Computed properties of HfZr2VN4 (P-6m2)

HfZr2VN4 was built from HfZr2TiN4 (P-6m2; itself made from HfN by substitution) by replacing Ti by V.

We optimised the atoms and lattice with plane-wave r2SCAN, keeping the symmetry. For comparison we relaxed it with the hybrid HSE06.

Computing times, on virtual CPUs of a shared AMD EPYC server
Method | k-points | One run
r2SCAN | 15×15×4 | 84 s on 1 CPU
r2SCAN+SOC | 15×15×4 | 3.7 min on 6 CPUs
HSE06 | 12×12×3 | 70 s on 4 CPUs
One run is the wall time to compute the 8-atom cell from scratch, at fixed geometry with those k-points, plus any analysis of its bands, orbitals and charges, which differs between methods.

The resistivity is only the part that phonons cause in a perfect, ordered crystal, by the Boltzmann equation with harmonic phonons and no thermal expansion. In tests, half of 74 compounds measured 1.1 to 2 times r2SCAN's value, or 1.2 to 2.1 times PBEsol's, in part from their defects. A quarter measured more, carbides often several times as much, and a few about a third less than was computed. Spin-orbit coupling is left out, and can matter with Hf: in tests with Ta, W, Re, Ir and Pt, leaving it out put the resistivity 4 to 36% low. With a mean free path under about 3 nm a real metal's resistivity begins to saturate. That is left out, and may be why PBEsol puts titanium's and vanadium's about 25% high. Vanadium's is 60% high in r2SCAN, which makes its coupling too strong. The mean over directions is the inverse of the mean conductivity, and is near a polycrystal's value. HSE06 tends to make a metal's bands too wide and its moments too large, so a GGA is often nearer to measurement.

The crystal is hexagonal (P-6m2). Its primitive cell in JSON:
{"lattice_angstrom": [[3.0778, 0.0, 0.0], [-1.5389, 2.6654, 0.0], [0.0, 0.0, 10.8085]], "species": ["N", "N", "N", "N", "V", "Zr", "Zr", "Hf"], "fractional": [[0.6667, 0.3333, 0.8749], [0.6667, 0.3333, 0.1251], [0.6667, 0.3333, 0.3872], [0.6667, 0.3333, 0.6128], [0.0, 0.0, 0.5], [0.3333, 0.6667, 0.2555], [0.3333, 0.6667, 0.7445], [0.0, 0.0, 0.0]]}

Method | Formation energy (eV/atom) | Volume per atom (Å³) | Resistivity from phonons at 300 K (mean over directions), in μΩ cm
r2SCAN | −1.594 | 11.08 | 87.2
HSE06 | −1.490 | 10.93 | n/a

It has no band gap in r2SCAN, and the states at the Fermi level are mainly Zr d and V d. It has none in HSE06 either. PBEsol in a DFT program disagrees on the resistivity from phonons at 300 K (mean over directions), giving 62.8 μΩ cm.

At 0 K, r2SCAN finds no imaginary vibration in a supercell of 400 atoms.